Relaxed structures: KPt2S3

In KPt2S3, every K atom was replaced by Na, Rb or Cs. Each began in the structure of KPt2S3, and the atoms and the lattice relaxed within its symmetry.

KPt2S3 (R-3m), relaxed in PBEsol (GPAW):
{"group": "R-3m", "cell": {"a": 7.074, "c": 18.905}, "sites": [["K", "6c", 0, 0, 0.3066], ["Pt", "3b", 0, 0, 0.5], ["Pt", "9d", 0, 0.5, 0.5], ["S", "18h", 0.0079, 0.5039, 0.7722]]}

NaPt2S3 (R-3m), relaxed in r2SCAN (VASP):
{"group": "R-3m", "cell": {"a": 7.069, "c": 17.103}, "sites": [["Na", "6c", 0, 0, 0.3041], ["Pt", "3b", 0, 0, 0.5], ["Pt", "9d", 0, 0.5, 0.5], ["S", "18h", 0.0069, 0.5035, 0.7642]]}

CsPt2S3 (R-3m), relaxed in PBEsol (GPAW):
{"group": "R-3m", "cell": {"a": 7.098, "c": 20.863}, "sites": [["Cs", "6c", 0, 0, 0.3062], ["Pt", "3b", 0, 0, 0.5], ["Pt", "9d", 0, 0.5, 0.5], ["S", "18h", 0.0082, 0.5041, 0.7783]]}

RbPt2S3 (R-3m), held on the lattice of KPt2S3, relaxed in r2SCAN (VASP):
{"group": "R-3m", "cell": {"a": 7.09, "c": 19.189}, "sites": [["Pt", "3b", 0, 0, 0.5], ["Pt", "9d", 0, 0.5, 0.5], ["Rb", "6c", 0, 0, 0.306], ["S", "18h", 0.0087, 0.5044, 0.7725]]}

RbPt2S3 (R-3m), held on the lattice of KPt2S3, relaxed in PBEsol (GPAW):
{"group": "R-3m", "cell": {"a": 7.075, "c": 18.913}, "sites": [["Pt", "3b", 0, 0, 0.5], ["Pt", "9d", 0, 0.5, 0.5], ["Rb", "6c", 0, 0, 0.3066], ["S", "18h", 0.0088, 0.5044, 0.7726]]}
